Trigonal Ti2Ta4CN5 from first principles

Ti2Ta4CN5 was derived from Ti2W4CN5 (P3m1; itself made from WN by substitution) by replacing W by Ta.

Method
r2SCAN: meta-GGA DFT (our DFT code), gave the structure
HSE06: hybrid DFT (our DFT code), relaxed for itself
PBEsol: plane-wave DFT (our DFT code), relaxed for itself

Computing times, on virtual CPUs of a shared Intel Xeon server
Method | k-points | One run
r2SCAN (our DFT code) | 13×13×2 | 97 s on 2 CPUs
r2SCAN (VASP) | 13×13×2 | not given
PBEsol (our DFT code) | 13×13×2 | 1.7 min on 2 CPUs
TM (VASP) | 13×13×2 | not given
LAK (VASP) | 13×13×2 | not given
HSE06 (our DFT code) | 12×12×2 | 2.5 min on 8 CPUs
PBEsol+DMFT (w2dynamics) | 16×16×2 | not given
One run is the wall time to compute the 12-atom cell from scratch, at fixed geometry with those k-points, plus any analysis of its bands, orbitals and charges, which differs between methods. DMFT's k-points and times are for primitive cells, which can have fewer atoms, and one run covers its bands and all the iterations of its loop.

r2SCAN tends to overstate a metal's moments. The formation energy's elemental references include diamond-cubic C. HSE06 tends to make a metal's bands too wide and its moments too large, so a GGA is often nearer to measurement. The density of states is a broadened average over interpolated bands, and can be 20% or more from the value at the Fermi level itself. The spins were started parallel, and another order may lie lower.

Structure
Trigonal, P3m1 (No. 156), with a = 2.945 Å, c = 16.931 Å
C 1a (0, 0, 0.3333)
N 1a (0, 0, 0.0009), 1a (0, 0, 0.1677), 1a (0, 0, 0.5023), 1a (0, 0, 0.6642), 1a (0, 0, 0.8317)
Ti 1b (1/3, 2/3, 0.2532), 1b (1/3, 2/3, 0.5811)
Ta 1b (1/3, 2/3, 0.0870), 1b (1/3, 2/3, 0.4161), 1b (1/3, 2/3, 0.7461), 1b (1/3, 2/3, 0.9165)

Properties
Property | Method and value
Formation energy (eV/atom) | r2SCAN gives −1.243, HSE06 gives −1.185, PBEsol gives −1.220
Spin moment per atom (μB) | r2SCAN gives 0.14, HSE06 gives 0.12, PBEsol gives 0.06
Volume per atom (Å³) | r2SCAN gives 10.60, HSE06 gives 10.48, PBEsol gives 10.42
Density of states within 0.4 eV of E_F (states/eV per atom) | r2SCAN gives 0.32, HSE06 gives 0.20, PBEsol gives 0.46

It has no band gap in r2SCAN, and the states at the Fermi level are mainly Ta d and Ti d. It has none in HSE06 either. Dynamical mean-field theory (PBEsol+DMFT in w2dynamics; U = 4.6 eV and J = 0.57 eV on Ti d; a static U of 6 eV on N p) describes the paramagnet at 600 K. Such results depend on U and J, and some true Mott insulators stay metals. The paramagnet is a Fermi liquid. It has a mass enhancement of 1.2 and no large unscreened d moment.

Stability
At 0 K, the machine-learned potential PET-OMat-S finds no imaginary vibration in a supercell of 48 atoms.